Crystal record: Li2SO (P63mc)

The starting structure is that of LiO (P6_3/mmc), with half of the O replaced by S in one ordered arrangement.

How was it computed?
Structure relaxed by LDA in the program VASP. Also run on that structure: r2SCAN (VASP). Relaxed separately: the machine-learned potential MACE-MPA-0.

Computing times, on virtual CPUs of a shared server
Method | k-points | One run
LDA (VASP) | 12×12×4 | 73 s on 1 CPU
r2SCAN (VASP) | 12×12×4 | 6.6 min on 1 CPU
MACE-MPA-0 | n/a | under 1 s on 1 CPU
One run is the wall time to compute the 8-atom cell from scratch, at fixed geometry with those k-points, plus any analysis of its bands, orbitals and charges, which differs between methods.

A machine-learned potential finds that this structure, once disturbed, distorts and gains at least 117 meV per atom. The formation energy's elemental references include the S8 molecule.

Where are the atoms?
The crystal is hexagonal (P63mc). Its primitive cell in fractional coordinates:
a, b, c = 3.545, 3.545, 8.365 Å; α, β, γ = 90°, 90°, 120°
Li 0 0 0.0059
Li 0 0 0.5059
Li 0.3333 0.6667 0.2228
Li 0.6667 0.3333 0.7228
O 0.3333 0.6667 0.6563
O 0.6667 0.3333 0.1563
S 0.6667 0.3333 0.3651
S 0.3333 0.6667 0.8651

What is known of its stability?
At 0 K, MACE-MPA-0 finds it unstable, with imaginary vibration at the zone centre (down to 80i cm⁻¹).

What does the calculation predict?
Band gap (eV): LDA gives 0.00, r2SCAN gives 0.31
Formation energy (eV/atom): LDA gives −1.336, MACE-MPA-0 gives −1.220
Volume per atom (Å³): LDA gives 11.38, MACE-MPA-0 gives 12.56
Harmonic-mean electron mass (m_e): r2SCAN gives 0.569
Harmonic-mean hole mass (m_e): r2SCAN gives 1.13

It has no band gap in LDA.